Relaxed structures: O

Hydrostatic pressure was applied to O. The atoms and the lattice relaxed at each pressure.

O (P42/mnm), spin-polarized, relaxed in HSE06+D3 (VASP):
{"group": "P4_2/mnm", "cell": {"a": 4.606, "c": 3.6}, "sites": [["O", "4g", 0.0928, 0.0928, 0.5]]}

O (P42/mnm), spin-polarized, relaxed in rev-vdW-DF2 (VASP):
{"group": "P4_2/mnm", "cell": {"a": 4.514, "c": 3.483}, "sites": [["O", "4g", 0.0967, 0.0967, 0.5]]}

O (P42/mnm), spin-polarized, relaxed in r2SCAN+D3(BJ) (VASP):
{"group": "P4_2/mnm", "cell": {"a": 4.441, "c": 3.384}, "sites": [["O", "4g", 0.0973, 0.0973, 0.5]]}

O (P42/mnm), spin-polarized, relaxed in LDA (Quantum ESPRESSO):
{"group": "P4_2/mnm", "cell": {"a": 4.211, "c": 3.28}, "sites": [["O", "4g", 0.1008, 0.1008, 0.5]]}

O (P42/mnm), at 2 GPa, spin-polarized, relaxed in HSE06+D3 (VASP):
{"group": "P4_2/mnm", "cell": {"a": 4.266, "c": 3.32}, "sites": [["O", "4g", 0.1001, 0.1001, 0.5]]}

O (P42/mnm), at 2 GPa, spin-polarized, relaxed in rev-vdW-DF2 (VASP):
{"group": "P4_2/mnm", "cell": {"a": 4.22, "c": 3.25}, "sites": [["O", "4g", 0.1033, 0.1033, 0.5]]}

O (P42/mnm), at 2 GPa, spin-polarized, relaxed in r2SCAN+D3(BJ) (VASP):
{"group": "P4_2/mnm", "cell": {"a": 4.204, "c": 3.168}, "sites": [["O", "4g", 0.1027, 0.1027, 0.5]]}

O (P42/mnm), at 2 GPa, spin-polarized, relaxed in LDA (Quantum ESPRESSO):
{"group": "P4_2/mnm", "cell": {"a": 4.034, "c": 3.062}, "sites": [["O", "4g", 0.1051, 0.1051, 0.5]]}

O (P42/mnm), at 4 GPa, spin-polarized, relaxed in HSE06+D3 (VASP):
{"group": "P4_2/mnm", "cell": {"a": 4.12, "c": 3.205}, "sites": [["O", "4g", 0.1035, 0.1035, 0.5]]}

O (P42/mnm), at 4 GPa, spin-polarized, relaxed in rev-vdW-DF2 (VASP):
{"group": "P4_2/mnm", "cell": {"a": 4.101, "c": 3.124}, "sites": [["O", "4g", 0.1062, 0.1062, 0.5]]}

O (P42/mnm), at 4 GPa, spin-polarized, relaxed in r2SCAN+D3(BJ) (VASP):
{"group": "P4_2/mnm", "cell": {"a": 4.082, "c": 3.08}, "sites": [["O", "4g", 0.1057, 0.1057, 0.5]]}

O (P42/mnm), at 4 GPa, spin-polarized, relaxed in LDA (Quantum ESPRESSO):
{"group": "P4_2/mnm", "cell": {"a": 3.924, "c": 2.955}, "sites": [["O", "4g", 0.1079, 0.1079, 0.5]]}

O (P42/mnm), at 6 GPa, spin-polarized, relaxed in HSE06+D3 (VASP):
{"group": "P4_2/mnm", "cell": {"a": 4.027, "c": 3.125}, "sites": [["O", "4g", 0.1058, 0.1058, 0.5]]}

O (P42/mnm), at 6 GPa, spin-polarized, relaxed in rev-vdW-DF2 (VASP):
{"group": "P4_2/mnm", "cell": {"a": 4.015, "c": 3.035}, "sites": [["O", "4g", 0.1084, 0.1084, 0.5]]}

O (P42/mnm), at 6 GPa, spin-polarized, relaxed in r2SCAN+D3(BJ) (VASP):
{"group": "P4_2/mnm", "cell": {"a": 4.002, "c": 3.017}, "sites": [["O", "4g", 0.1077, 0.1077, 0.5]]}

O (P42/mnm), at 6 GPa, spin-polarized, relaxed in LDA (Quantum ESPRESSO):
{"group": "P4_2/mnm", "cell": {"a": 3.851, "c": 2.884}, "sites": [["O", "4g", 0.1099, 0.1099, 0.5]]}

O (P42/mnm), at 8 GPa, spin-polarized, relaxed in HSE06+D3 (VASP):
{"group": "P4_2/mnm", "cell": {"a": 3.958, "c": 3.066}, "sites": [["O", "4g", 0.1076, 0.1076, 0.5]]}

O (P42/mnm), at 8 GPa, spin-polarized, relaxed in rev-vdW-DF2 (VASP):
{"group": "P4_2/mnm", "cell": {"a": 3.94, "c": 2.955}, "sites": [["O", "4g", 0.1103, 0.1103, 0.5]]}

O (P42/mnm), at 8 GPa, spin-polarized, relaxed in r2SCAN+D3(BJ) (VASP):
{"group": "P4_2/mnm", "cell": {"a": 3.945, "c": 2.962}, "sites": [["O", "4g", 0.1092, 0.1092, 0.5]]}

O (P42/mnm), at 8 GPa, spin-polarized, relaxed in LDA (Quantum ESPRESSO):
{"group": "P4_2/mnm", "cell": {"a": 3.787, "c": 2.799}, "sites": [["O", "4g", 0.1116, 0.1116, 0.5]]}
